Relaxed structures: Pb2HfZrO6

Hydrostatic pressure was applied to Pb2HfZrO6. The atoms and the lattice relaxed at each pressure.

Pb2HfZrO6 (P4/mmm), at 4 GPa, relaxed in PBE (VASP):
{"group": "P4/mmm", "cell": {"a": 4.137, "c": 8.276}, "sites": [["Hf", "1c", 0.5, 0.5, 0], ["O", "2e", 0, 0.5, 0.5], ["O", "2f", 0, 0.5, 0], ["O", "2h", 0.5, 0.5, 0.2484], ["Pb", "2g", 0, 0, 0.2488], ["Zr", "1d", 0.5, 0.5, 0.5]]}

Pb2HfZrO6 (P4/mmm), at 8 GPa, relaxed in PBE (VASP):
{"group": "P4/mmm", "cell": {"a": 4.108, "c": 8.217}, "sites": [["Hf", "1c", 0.5, 0.5, 0], ["O", "2e", 0, 0.5, 0.5], ["O", "2f", 0, 0.5, 0], ["O", "2h", 0.5, 0.5, 0.2485], ["Pb", "2g", 0, 0, 0.2489], ["Zr", "1d", 0.5, 0.5, 0.5]]}

Pb2HfZrO6 (P4/mmm), at 16 GPa, relaxed in PBE (VASP):
{"group": "P4/mmm", "cell": {"a": 4.056, "c": 8.114}, "sites": [["Hf", "1c", 0.5, 0.5, 0], ["O", "2e", 0, 0.5, 0.5], ["O", "2f", 0, 0.5, 0], ["O", "2h", 0.5, 0.5, 0.2486], ["Pb", "2g", 0, 0, 0.2491], ["Zr", "1d", 0.5, 0.5, 0.5]]}
